Relaxed structures: ScPtAl

Films of ScPtAl with (001) faces were cut to different thicknesses. Each has the bulk's composition, and bare surfaces. The in-plane lattice was held at the bulk's, and all atoms relaxed.

The (001) surface of ScPtAl (Pnma), 3.8 Å film, relaxed in r2SCAN:
6
Lattice="6.4485 0 0 0 4.3077 0 0 0 15.7841" pbc="T T F"
Sc 3.086 3.231 6.635
Pt 4.748 1.077 7.093
Al 5.719 3.231 7.834
Al 0.729 1.077 7.95
Pt 1.701 3.231 8.691
Sc 3.363 1.077 9.149

The (001) surface of ScPtAl (Pnma), 3.8 Å film, relaxed in PBEsol:
6
Lattice="6.3839 0 0 0 4.293 0 0 0 15.7841" pbc="T T F"
Sc 3.063 3.22 6.64
Pt 4.699 1.073 7.089
Al 0.769 1.073 7.822
Al 5.615 3.22 7.962
Pt 1.685 3.22 8.695
Sc 3.321 1.073 9.144

The (001) surface of ScPtAl (Pnma), 7.5 Å film, relaxed in r2SCAN:
12
Lattice="6.4485 0 0 0 4.3077 0 0 0 19.5423" pbc="T T F"
Sc 3.039 3.231 6.708
Pt 4.806 1.077 7.095
Al 0.925 1.077 7.411
Al 5.615 3.231 8.168
Pt 1.561 3.231 8.883
Sc 3.399 1.077 9.237
Sc 0.175 1.077 10.305
Pt 4.786 3.231 10.659
Al 2.391 3.231 11.375
Al 4.15 1.077 12.131
Pt 1.582 1.077 12.447
Sc 6.263 3.231 12.834

The (001) surface of ScPtAl (Pnma), 7.5 Å film, relaxed in PBEsol:
12
Lattice="6.3839 0 0 0 4.293 0 0 0 19.5423" pbc="T T F"
Sc 3.013 3.22 6.714
Pt 4.745 1.073 7.1
Al 0.928 1.073 7.408
Al 5.543 3.22 8.183
Pt 1.554 3.22 8.879
Sc 3.368 1.073 9.246
Sc 0.176 1.073 10.296
Pt 4.746 3.22 10.663
Al 2.351 3.22 11.359
Al 4.12 1.073 12.134
Pt 1.553 1.073 12.443
Sc 6.205 3.22 12.828

The (001) surface of ScPtAl (Pnma), 11.3 Å film, relaxed in r2SCAN:
18
Lattice="6.4485 0 0 0 4.3077 0 0 0 23.3005" pbc="T T F"
Sc 2.924 3.231 6.688
Pt 4.693 1.077 7.096
Al 0.817 1.077 7.407
Al 5.495 3.231 8.178
Pt 1.441 3.231 8.843
Sc 3.32 1.077 9.241
Sc 0.165 1.077 10.335
Pt 4.77 3.231 10.705
Al 2.29 3.231 11.232
Al 4.159 1.077 12.069
Pt 1.678 1.077 12.595
Sc 6.284 3.231 12.966
Sc 3.129 3.231 14.06
Pt 5.008 1.077 14.458
Al 0.953 1.077 15.123
Al 5.632 3.231 15.893
Pt 1.756 3.231 16.205
Sc 3.524 1.077 16.612

The (001) surface of ScPtAl (Pnma), 11.3 Å film, relaxed in PBEsol:
18
Lattice="6.3839 0 0 0 4.293 0 0 0 23.3005" pbc="T T F"
Sc 2.907 3.22 6.699
Pt 4.638 1.073 7.106
Al 0.825 1.073 7.412
Al 5.426 3.22 8.205
Pt 1.44 3.22 8.84
Sc 3.292 1.073 9.256
Sc 0.164 1.073 10.329
Pt 4.732 3.22 10.717
Al 2.25 3.22 11.231
Al 4.134 1.073 12.07
Pt 1.652 1.073 12.583
Sc 6.22 3.22 12.971
Sc 3.092 3.22 14.045
Pt 4.944 1.073 14.461
Al 0.958 1.073 15.096
Al 5.559 3.22 15.889
Pt 1.745 3.22 16.194
Sc 3.476 1.073 16.601

The (001) surface of ScPtAl (Pnma), 15.0 Å film, relaxed in r2SCAN:
24
Lattice="6.4485 0 0 0 4.3077 0 0 0 27.0588" pbc="T T F"
Sc 2.988 3.231 6.677
Pt 4.752 1.077 7.106
Al 0.875 1.077 7.394
Al 5.541 3.231 8.189
Pt 1.496 3.231 8.817
Sc 3.366 1.077 9.252
Sc 0.209 1.077 10.308
Pt 4.825 3.231 10.716
Al 2.334 3.231 11.211
Al 4.23 1.077 12.085
Pt 1.748 1.077 12.55
Sc 6.326 3.231 12.984
Sc 3.102 3.231 14.075
Pt 4.972 1.077 14.509
Al 1.006 1.077 14.974
Al 5.558 3.231 15.847
Pt 1.601 3.231 16.343
Sc 3.433 1.077 16.751
Sc 0.142 1.077 17.807
Pt 4.72 3.231 18.242
Al 2.317 3.231 18.87
Al 4.099 1.077 19.664
Pt 1.528 1.077 19.953
Sc 6.213 3.231 20.382

The (001) surface of ScPtAl (Pnma), 15.0 Å film, relaxed in PBEsol:
24
Lattice="6.3839 0 0 0 4.293 0 0 0 27.0588" pbc="T T F"
Sc 2.969 3.22 6.694
Pt 4.694 1.073 7.121
Al 0.879 1.073 7.404
Al 5.47 3.22 8.22
Pt 1.494 3.22 8.821
Sc 3.336 1.073 9.273
Sc 0.205 1.073 10.309
Pt 4.784 3.22 10.732
Al 2.293 3.22 11.217
Al 4.202 1.073 12.094
Pt 1.717 1.073 12.54
Sc 6.262 3.22 12.992
Sc 3.07 3.22 14.067
Pt 4.909 1.073 14.519
Al 1.01 1.073 14.965
Al 5.485 3.22 15.842
Pt 1.592 3.22 16.327
Sc 3.397 1.073 16.75
Sc 0.144 1.073 17.786
Pt 4.686 3.22 18.238
Al 2.278 3.22 18.839
Al 4.071 1.073 19.655
Pt 1.502 1.073 19.938
Sc 6.161 3.22 20.365
